Relaxed structures: LaRu3B2

In LaRu3B2, one B atom in 12 was replaced by C or Cl. All runs used one cell of 36 atoms, in which the atoms and the lattice relaxed.

LaRu3B2 (P6/mmm), relaxed in r2SCAN+rVV10 (VASP):
{"group": "P6/mmm", "cell": {"a": 5.573, "c": 3.013}, "sites": [["B", "2c", "1/3", "2/3", 0], ["La", "1a", 0, 0, 0], ["Ru", "3g", 0, 0.5, 0.5]]}

C substituting for B in LaRu3B2 (P6/mmm), 1 in 12, relaxed in PBE (VASP):
{"group": "R32", "cell": {"a": 9.71, "c": 18.076}, "sites": [["B", "3b", 0, 0, 0.5], ["B", "6c", 0, 0, 0.1659], ["B", "6c", 0, 0, 0.3337], ["B", "9d", 0, 0.6639, 0], ["B", "9e", 0, 0.6656, 0.5], ["C", "3a", 0, 0, 0], ["La", "9d", 0, 0.3461, 0], ["La", "9e", 0, 0.3405, 0.5], ["Ru", "18f", 0.0007, 0.8354, 0.0798], ["Ru", "18f", 0.0015, 0.8343, 0.751], ["Ru", "18f", 0.003, 0.8343, 0.5822]]}

Cl substituting for B in LaRu3B2 (P6/mmm), 1 in 12, relaxed in PBE (VASP):
{"group": "R32", "cell": {"a": 9.745, "c": 18.377}, "sites": [["B", "3b", 0, 0, 0.5], ["B", "6c", 0, 0, 0.1696], ["B", "6c", 0, 0, 0.3316], ["B", "9d", 0, 0.6584, 0], ["B", "9e", 0, 0.6716, 0.5], ["Cl", "3a", 0, 0, 0], ["La", "9d", 0, 0.334, 0], ["La", "9e", 0, 0.3208, 0.5], ["Ru", "18f", 0.0004, 0.8294, 0.9093], ["Ru", "18f", 0.0017, 0.8351, 0.5851], ["Ru", "18f", 0.0032, 0.834, 0.7492]]}

Cl substituting for B in LaRu3B2 (P6/mmm), 1 in 12, relaxed in r2SCAN+rVV10 (VASP):
{"group": "R32", "cell": {"a": 9.696, "c": 18.26}, "sites": [["B", "3b", 0, 0, 0.5], ["B", "6c", 0, 0, 0.1692], ["B", "6c", 0, 0, 0.3318], ["B", "9d", 0, 0.6573, 0], ["B", "9e", 0, 0.6709, 0.5], ["Cl", "3a", 0, 0, 0], ["La", "9d", 0, 0.3352, 0], ["La", "9e", 0, 0.3227, 0.5], ["Ru", "18f", 0.0003, 0.8295, 0.9102], ["Ru", "18f", 0.0016, 0.835, 0.5848], ["Ru", "18f", 0.0031, 0.8341, 0.7494]]}
